Relaxed structures: ReBiO4

One point defect at a time was put into ReBiO4: O vacancy (site 1 of 3); C interstitial. The perfect cell has 24 atoms. Its lattice was held, and the atoms relaxed.

ReBiO4 (Cmcm), relaxed in LDA (VASP):
{"group": "Cmcm", "cell": {"a": 3.831, "b": 14.964, "c": 5.468}, "sites": [["Bi", "4c", 0, 0.3124, 0.25], ["O", "4a", 0, 0, 0], ["O", "4c", 0, 0.4087, 0.75], ["O", "8f", 0, 0.1879, 0.0151], ["Re", "4c", 0, 0.0844, 0.25]]}

A neutral O vacancy (site 1 of 3) in ReBiO4 (Cmcm), 24-atom cell, relaxed in LDA (VASP):
23
Lattice="-3.8308 0 5.4677 -3.8308 0 -5.4677 -1.9154 -7.4821 0" pbc="T T T"
O -3.816 -0.138 -5.349
Re -5.754 -6.246 -4.081
O -5.761 -4.639 -2.855
O -5.748 -7.448 -2.666
O -3.825 -2.789 -2.677
Bi -3.827 -4.699 -1.449
O -5.748 -1.424 -1.353
Bi -7.662 -4.4 -1.303
O -1.914 -1.401 -1.334
Re -3.831 -1.282 -1.343
O -3.829 -2.875 -0.12
O -5.741 -4.713 0.077
O -1.923 -4.727 0.058
O -3.845 -0.059 0.068
Bi -5.736 -2.812 1.307
Bi -1.929 -2.822 1.308
Re -5.737 -6.234 1.395
O -3.829 -6.165 1.362
O -7.664 -6.116 1.407
O -5.731 -4.632 2.627
O -3.833 -2.629 2.56
O -5.747 -7.414 2.847
Re -3.83 -1.31 4.129

A neutral C interstitial in ReBiO4 (Cmcm), 24-atom cell, relaxed in LDA (VASP):
25
Lattice="-3.8308 0 5.4677 -3.8308 0 -5.4677 -1.9154 -7.4821 0" pbc="T T T"
C -5.654 -7.452 -5.272
Re -5.922 -6.05 -4.023
O -3.729 -2.714 -2.766
O -5.816 -4.441 -2.685
O -5.803 -7.342 -2.624
O -5.715 -1.608 -1.857
Bi -3.882 -4.628 -1.416
Re -3.8 -1.225 -1.412
Bi -7.749 -4.681 -1.341
O -1.917 -1.268 -1.317
O -7.682 -2.858 -0.157
O -3.899 -2.782 -0.195
O -3.963 -0.096 0.04
O -5.815 -4.793 0.055
O -6.457 -0.58 0.079
O -2.014 -4.559 0.154
O -3.955 -6.132 1.349
Bi -5.764 -2.871 1.296
Re -5.875 -6.25 1.409
O -7.787 -6.014 1.511
Bi -1.948 -2.649 1.462
O -5.798 -4.697 2.661
O -3.991 -2.791 2.734
O -5.779 -7.466 2.777
Re -3.788 -1.32 4.072
